Relaxed structures: CrPd2Au6

Films of CrPd2Au6 with (010) faces were cut to different thicknesses. Each has the bulk's composition, and bare surfaces. Indices refer to the conventional cell of the ordered crystal (C2/m). The in-plane lattice was held at the bulk's, and all atoms relaxed.

The (010) surface of CrPd2Au6 (C2/m), 4.0 Å film, spin-polarized, not the ground state, relaxed in r2SCAN:
18
Lattice="11.8404 -0.0255 0 -1.4268 6.2881 0 0 0 14.984" pbc="T T F"
Au 4.545 0.285 6.493
Au 1.723 1.051 6.485
Au 8.008 2.444 6.454
Cr 5.207 3.131 6.531
Au 2.406 3.819 6.454
Au 8.691 5.212 6.485
Au 5.869 5.978 6.493
Pd 10.831 1.624 6.627
Pd -0.417 4.639 6.627
Pd 6.216 1.482 8.357
Pd 4.197 4.781 8.357
Cr 0 0 8.453
Au 9.04 0.662 8.53
Au 3.484 2.08 8.499
Au 0.662 2.847 8.491
Au 9.751 3.416 8.491
Au 6.929 4.182 8.499
Au 1.374 5.601 8.53

The (010) surface of CrPd2Au6 (C2/m), 4.0 Å film, spin-polarized, not the ground state, relaxed in PBEsol:
18
Lattice="11.7422 0 0 -1.4016 6.2221 0 0 0 14.984" pbc="T T F"
Au 4.504 0.315 6.504
Au 1.733 1.047 6.47
Au 7.937 2.431 6.48
Au 2.404 3.791 6.48
Au 8.608 5.175 6.47
Au 5.837 5.907 6.504
Pd 10.744 1.65 6.622
Pd -0.403 4.572 6.622
Cr 5.17 3.111 6.654
Cr 0 0 8.33
Pd 6.169 1.461 8.362
Pd 4.172 4.762 8.362
Au 8.976 0.68 8.504
Au 3.437 2.064 8.514
Au 0.667 2.796 8.48
Au 9.674 3.426 8.48
Au 6.903 4.158 8.514
Au 1.365 5.542 8.504

The (010) surface of CrPd2Au6 (C2/m), 6.0 Å film, spin-polarized, not the ground state, relaxed in r2SCAN:
27
Lattice="11.8404 -0.0255 0 -1.4268 6.2881 0 0 0 16.9681" pbc="T T F"
Au 1.757 1.075 6.447
Au 8.656 5.188 6.447
Au 4.564 0.319 6.479
Au 7.991 2.409 6.474
Cr 5.207 3.131 6.498
Au 2.422 3.854 6.474
Au 5.85 5.944 6.479
Pd 10.857 1.586 6.603
Pd -0.444 4.677 6.603
Cr 0 0 8.484
Au 9.055 0.654 8.484
Pd 6.237 1.409 8.484
Au 3.526 2.122 8.484
Au 0.654 2.822 8.484
Au 9.76 3.44 8.484
Au 6.888 4.141 8.484
Pd 4.177 4.853 8.484
Au 1.359 5.609 8.484
Pd 10.857 1.586 10.365
Pd -0.444 4.677 10.365
Au 4.564 0.319 10.489
Au 1.757 1.075 10.521
Au 7.991 2.409 10.494
Cr 5.207 3.131 10.47
Au 2.422 3.854 10.494
Au 8.656 5.188 10.521
Au 5.85 5.944 10.489

The (010) surface of CrPd2Au6 (C2/m), 6.0 Å film, spin-polarized, not the ground state, relaxed in PBEsol:
27
Lattice="11.7422 0 0 -1.4016 6.2221 0 0 0 16.9681" pbc="T T F"
Au 4.525 0.336 6.496
Au 1.736 1.059 6.476
Au 7.928 2.398 6.497
Au 2.413 3.824 6.497
Au 8.604 5.163 6.476
Au 5.815 5.886 6.496
Pd 10.764 1.609 6.627
Cr 5.17 3.111 6.579
Pd -0.424 4.613 6.627
Cr 0 0 8.484
Au 8.979 0.666 8.484
Pd 6.185 1.406 8.484
Au 3.485 2.102 8.484
Au 0.662 2.787 8.484
Au 9.678 3.435 8.484
Au 6.855 4.12 8.484
Pd 4.155 4.816 8.484
Au 1.362 5.556 8.484
Pd 10.764 1.609 10.341
Pd -0.424 4.613 10.341
Cr 5.17 3.111 10.389
Au 4.525 0.336 10.472
Au 1.736 1.059 10.493
Au 7.928 2.398 10.472
Au 2.413 3.824 10.472
Au 8.604 5.163 10.493
Au 5.815 5.886 10.472

The (010) surface of CrPd2Au6 (C2/m), 7.9 Å film, spin-polarized, not the ground state, relaxed in r2SCAN:
36
Lattice="11.8404 -0.0255 0 -1.4268 6.2881 0 0 0 18.9521" pbc="T T F"
Au 1.726 1.038 6.441
Au 8.688 5.225 6.441
Au 4.552 0.309 6.465
Au 8.013 2.428 6.472
Cr 5.207 3.131 6.469
Au 2.4 3.834 6.472
Au 5.861 5.953 6.465
Pd 10.821 1.661 6.578
Pd -0.408 4.602 6.578
Pd 6.244 1.406 8.447
Au 3.529 2.117 8.449
Au 6.885 4.145 8.449
Pd 4.169 4.856 8.447
Cr 0 0 8.451
Au 9.076 0.671 8.487
Au 0.652 2.77 8.482
Au 9.761 3.493 8.482
Au 1.338 5.591 8.487
Au 4.555 0.361 10.47
Au 1.678 1.014 10.503
Pd 10.803 1.7 10.505
Au 7.971 2.434 10.465
Cr 5.207 3.131 10.501
Au 2.442 3.828 10.465
Pd -0.389 4.563 10.505
Au 8.736 5.249 10.503
Au 5.859 5.901 10.47
Pd 6.226 1.445 12.374
Pd 4.188 4.817 12.374
Cr 0 0 12.483
Au 9.034 0.677 12.48
Au 3.481 2.093 12.511
Au 0.654 2.822 12.487
Au 9.759 3.441 12.487
Au 6.932 4.169 12.511
Au 1.38 5.585 12.48

The (010) surface of CrPd2Au6 (C2/m), 7.9 Å film, spin-polarized, not the ground state, relaxed in PBEsol:
36
Lattice="11.7422 0 0 -1.4016 6.2221 0 0 0 18.9521" pbc="T T F"
Au 4.521 0.327 6.499
Au 1.726 1.037 6.479
Au 7.938 2.411 6.507
Au 2.403 3.811 6.507
Au 8.614 5.185 6.479
Au 5.82 5.895 6.499
Pd 10.746 1.652 6.621
Cr 5.17 3.111 6.562
Pd -0.406 4.571 6.621
Cr 0 0 8.455
Au 8.995 0.682 8.494
Pd 6.186 1.409 8.471
Au 3.499 2.104 8.472
Au 0.658 2.748 8.486
Au 9.682 3.474 8.486
Au 6.842 4.118 8.472
Pd 4.154 4.813 8.471
Au 1.345 5.54 8.494
Au 4.512 0.363 10.466
Au 1.671 1.007 10.48
Pd 10.726 1.702 10.481
Au 7.917 2.429 10.459
Cr 5.17 3.111 10.497
Au 2.423 3.793 10.459
Pd -0.386 4.52 10.481
Au 8.669 5.215 10.48
Au 5.829 5.859 10.466
Pd 6.166 1.459 12.331
Pd 4.174 4.763 12.331
Cr 0 0 12.39
Au 8.975 0.7 12.445
Au 1.366 5.522 12.445
Au 3.444 2.074 12.473
Au 0.65 2.784 12.453
Au 9.691 3.438 12.453
Au 6.897 4.148 12.473
